Crystal record: LiReO4 (I41cd)

LiReO4 was modelled from CuReO4 (I41cd) by replacing Cu by Li.

We optimised the atoms and lattice with plane-wave r2SCAN in our DFT code, keeping the symmetry. For comparison we relaxed it with the hybrid HSE06 (our DFT code), PBEsol (our DFT code) and the machine-learned potential MACE-MPA-0+D3(BJ).

Computing times, on virtual CPUs of a shared AMD EPYC server
Method | k-points | One run
r2SCAN (our DFT code) | 3×3×3 | 1.7 min on 2 CPUs
PBEsol (our DFT code) | 3×3×3 | 73 s on 2 CPUs
MVS (VASP) | 3×3×3 | not given
HSE06 (our DFT code) | 2×2×2 | 56 s on 4 CPUs
PBE0 (our DFT code) | 2×2×2 | 86 s on 4 CPUs
MACE-MPA-0+D3(BJ) | n/a | 1 s on 1 CPU
One run is the wall time to compute the 48-atom cell from scratch, at fixed geometry with those k-points, plus any analysis of its bands, orbitals and charges, which differs between methods. Semilocal runs correct the energies, forces and stresses of HSE06 (our DFT code) and PBE0 (our DFT code) for a coarse k-mesh, and a single run's time leaves them out.

Spin-orbit coupling is left out of the properties listed below, though the crystal holds Re. The HSE06 k-mesh is coarse, which can put its gap about 0.05 eV off.

data_LiReO4
_symmetry_space_group_name_H-M 'I41cd'
_symmetry_Int_Tables_number 110
_cell_length_a 13.669
_cell_length_b 13.669
_cell_length_c 7.536
_cell_angle_alpha 90
_cell_angle_beta 90
_cell_angle_gamma 90
loop_
_atom_site_label
_atom_site_fract_x
_atom_site_fract_y
_atom_site_fract_z
O1 0.3738 0.2376 0.1459
O2 0.1317 0.0234 0.7229
O3 0.1631 0.1556 0.0484
O4 0.3542 0.0351 0.0925
Li1 0.156 0.3922 0.0595
Re1 0.1427 0.1014 0.2527

Li has 4 O at 1.92 to 1.97 Å; Re has 4 O at 1.72 to 1.73 Å.

At 0 K, PBEsol finds no imaginary vibration at the zone centre.

Band gap (eV): r2SCAN gives 4.73, HSE06 gives 5.99, PBEsol gives 4.34
Formation energy (eV/atom): r2SCAN gives −1.997, HSE06 gives −1.842, PBEsol gives −1.885, MACE-MPA-0+D3(BJ) gives −2.031
Volume per atom (Å³): r2SCAN gives 14.67, HSE06 gives 15.17, PBEsol gives 14.89, MACE-MPA-0+D3(BJ) gives 14.95
Mean static permittivity: PBEsol gives 4.9
Bulk modulus (GPa): r2SCAN gives 30, HSE06 gives 26, PBEsol gives 26, MACE-MPA-0+D3(BJ) gives 30
Mean electronic permittivity: PBEsol gives 2.72

In r2SCAN the gap is nearly direct; the valence edge is mainly O p; the conduction edge is mainly Re d and O p.